GaAsAl4N2P4 (Cm)

This crystal was modelled from InAl2NP2 (Imm2; itself made from AlP by substitution) by replacing 50% of the In by Ga in an ordered pattern, then replacing In by As.

Our DFT code relaxed the cell in HSE06, with our DFT code's soft PAW datasets, plane waves to 420 eV, Gaussian smearing of 0.02 eV. A copy was also relaxed with r2SCAN (our DFT code) and the machine-learned potential PET-OMAD-S.

Computing times, on virtual CPUs of a shared AMD EPYC server
Method | k-points | One run
HSE06 (our DFT code) | 5×5×5 | 2.1 min on 2 CPUs
HSE06 (VASP) | 3×3×3 | not given
r2SCAN (our DFT code) | 5×5×5 | 1.7 min on 1 CPU
rSCAN (VASP) | 5×5×5 | not given
SCAN+rVV10 (VASP) | 5×5×5 | not given
DD-RSH-CAM (VASP) | 3×3×3 | not given
PET-OMAD-S | n/a | under 1 s on 1 CPU
One run is the wall time to compute the 12-atom cell from scratch, at fixed geometry with those k-points, plus any analysis of its bands, orbitals and charges, which differs between methods. One run of DD-RSH-CAM (VASP) leaves out the run for its permittivity. Semilocal runs correct the energies, forces and stresses of HSE06 (VASP) for a coarse k-mesh, and a single run's time leaves them out.

The formation energy's elemental references include orthorhombic P.

data_GaAsAl4N2P4
_symmetry_space_group_name_H-M 'Cm'
_symmetry_Int_Tables_number 8
_cell_length_a 6.181
_cell_length_b 10.723
_cell_length_c 6.473
_cell_angle_alpha 90
_cell_angle_beta 104.29
_cell_angle_gamma 90
loop_
_atom_site_label
_atom_site_fract_x
_atom_site_fract_y
_atom_site_fract_z
N1 0.3169 0 0.0424
N2 0.8976 0 0.6368
Al1 0.0074 0.1432 0.5097
Al2 0.461 0.1433 0.0208
P1 0.4033 0.1637 0.6407
P2 0.3544 0.3387 0.1348
Ga1 0.006 0 0.9648
As1 0.5772 0 0.494

Property | HSE06 | r2SCAN | PET-OMAD-S
Band gap (eV) | 1.50 | 1.04 | n/a
Formation energy (eV/atom) | −0.517 | −0.560 | −0.460
Volume per atom (Å³) | 17.32 | 17.39 | 17.10
Bulk modulus (GPa) | n/a | n/a | 88
Harmonic-mean electron mass (m_e) | n/a | 0.422 | n/a
Harmonic-mean hole mass (m_e) | n/a | 1.08 | n/a

In HSE06 the gap is indirect.

At 0 K, PBEsol in our DFT code finds no imaginary vibration at the zone centre.